InAlMo2O8 (P-3m1)

This crystal was built from TlAlMo2O8 (P-3m1) by replacing Tl by In.

Our DFT code relaxed the cell in r2SCAN, with our DFT code's soft PAW datasets, plane waves to 500 eV, Gaussian smearing of 0.02 eV. That geometry also served for the hybrid HSE06 (our DFT code). A copy was also relaxed with PBEsol (our DFT code) and the machine-learned potential SevenNet-l3i5.

Computing times, on virtual CPUs of a shared AMD EPYC server
Method | k-points | One run
r2SCAN (our DFT code) | 5×5×3 | 22 s on 1 CPU
PBEsol (our DFT code) | 5×5×3 | 12 s on 1 CPU
r2SCAN (our DFT code, second run) | 5×5×3 | 12 s on 1 CPU
MVS (VASP) | 5×5×3 | not given
HSE06 (our DFT code) | 3×3×2 | 30 s on 1 CPU
HSE12s (our DFT code) | 3×3×2 | 32 s on 1 CPU
HSE06+BSE (VASP) | 5×5×4 | not given
SevenNet-l3i5 | n/a | under 1 s on 1 CPU
One run is the wall time to compute the 12-atom cell from scratch, at fixed geometry with those k-points, plus any analysis of its bands, orbitals and charges, which differs between methods. The time of a method with +BSE in its name includes its semilocal bands and screening, but not the run whose gap it borrows.

The crystal is trigonal (P-3m1). Its primitive cell in POSCAR format:
InAlMo2O8
1.0
5.5735 0 0
-2.7868 4.8268 0
0 0 7.2115
O Al Mo In
8 1 2 1
Direct
0.3333 0.6667 0.0311
0.6667 0.3333 0.9689
0.158 0.842 0.3458
0.842 0.158 0.6542
0.158 0.316 0.3458
0.842 0.684 0.6542
0.684 0.842 0.3458
0.316 0.158 0.6542
0 0 0.5
0.3333 0.6667 0.27
0.6667 0.3333 0.73
0 0 0

At 0 K, r2SCAN finds no imaginary vibration at the zone centre, though local-orbital vdW-DF2 in the program SIESTA finds it unstable, with imaginary vibration at the zone centre (down to 35i cm⁻¹).

Property | Method and value
Band gap (eV) | r2SCAN gives 3.38, HSE06 gives 4.09, PBEsol gives 3.17
Formation energy (eV/atom) | r2SCAN gives −2.208, PBEsol gives −2.077
Volume per atom (Å³) | r2SCAN gives 16.17, PBEsol gives 16.04, SevenNet-l3i5 gives 17.54
Bulk modulus (GPa) | PBEsol gives 45
Long-wavelength refractive index | r2SCAN gives 1.87, PBEsol gives 1.92
Shear modulus (GPa) | PBEsol gives 26
Debye temperature from elasticity (K) | PBEsol gives 332

In r2SCAN the valence edge is mainly In s and O p; the conduction edge is mainly Mo d and O p. Excitons were added by the Bethe-Salpeter equation (HSE06+BSE, in VASP), on PBEsol bands moved rigidly to the gap of HSE06. In tests, such excitons' binding energies lay up to 35% above those of published calculations. The ions are held still. In a polar crystal their screening weakens the real binding, at times severalfold if it is well under 1 eV. The equation's k-mesh and limited bands can put its refractive index 5% off, or 10% near the absorption edge. HSE06's gap is often 1 to 3 eV too narrow in a wide-gap crystal, and about 1 eV in a thin film, which puts the excitons too low by as much, and an index up to 15% too high. In HSE06+BSE, the lowest direct exciton's binding energy is 1.20 eV, the lowest bright exciton's energy is 3.12 eV and the mean refractive index at 589 nm is 2.15. The binding energy counts from the smallest direct gap, and that exciton is dark or weak.